Crystal record: Mg2BiTaN4 (I-4m2)

This crystal was built from Mg2BiNbN4 (I-4m2; itself made from MgZrN2 by substitution) by replacing Nb by Ta.

VASP relaxed the cell in PBEsol, with PBE PAW potentials (N, Mg, Ta_pv, Bi_d), a 520 eV cutoff, Gaussian smearing of 0.1 eV. A copy was also relaxed with the machine-learned potential PET-OMat-S.

Computing times, on virtual CPUs of a shared server
Method | k-points | One run
PBEsol (VASP) | 9×9×9 | 2.2 min on 1 CPU
SCAN (VASP) | 9×9×9 | 6.1 min on 1 CPU
PET-OMat-S | n/a | under 1 s on 1 CPU
One run is the wall time to compute the 8-atom cell from scratch, at fixed geometry with those k-points, plus any analysis of its bands, orbitals and charges, which differs between methods.

A machine-learned potential finds that this structure, once disturbed, distorts and gains at least 148 meV per atom. The density of states is a broadened average over interpolated bands, and can be 20% or more from the value at the Fermi level itself.

Property | Method and value
Formation energy (eV/atom) | PBEsol gives −0.516, PET-OMat-S gives −0.429
Volume per atom (Å³) | PBEsol gives 12.01, PET-OMat-S gives 12.42
Density of states at E_F (states/eV per atom) | PBEsol gives 0.09

It has no band gap in PBEsol, and the states at the Fermi level are mainly Ta d and N p.

At 0 K, PET-OMat-S finds it unstable, with imaginary vibration at the zone centre (down to 217i cm⁻¹).

The crystal is tetragonal (I-4m2). Its primitive cell in POSCAR format:
Mg2BiTaN4
1.0
-2.2492 2.2492 4.7472
2.2492 -2.2492 4.7472
2.2492 2.2492 -4.7472
N Mg Ta Bi
4 2 1 1
Direct
0.4914 0.9914 0.5
0.2194 0.2194 0
0.0086 0.5086 0.5
0.7806 0.7806 0
0.5 0.5 0
0.25 0.75 0.5
0 0 0
0.75 0.25 0.5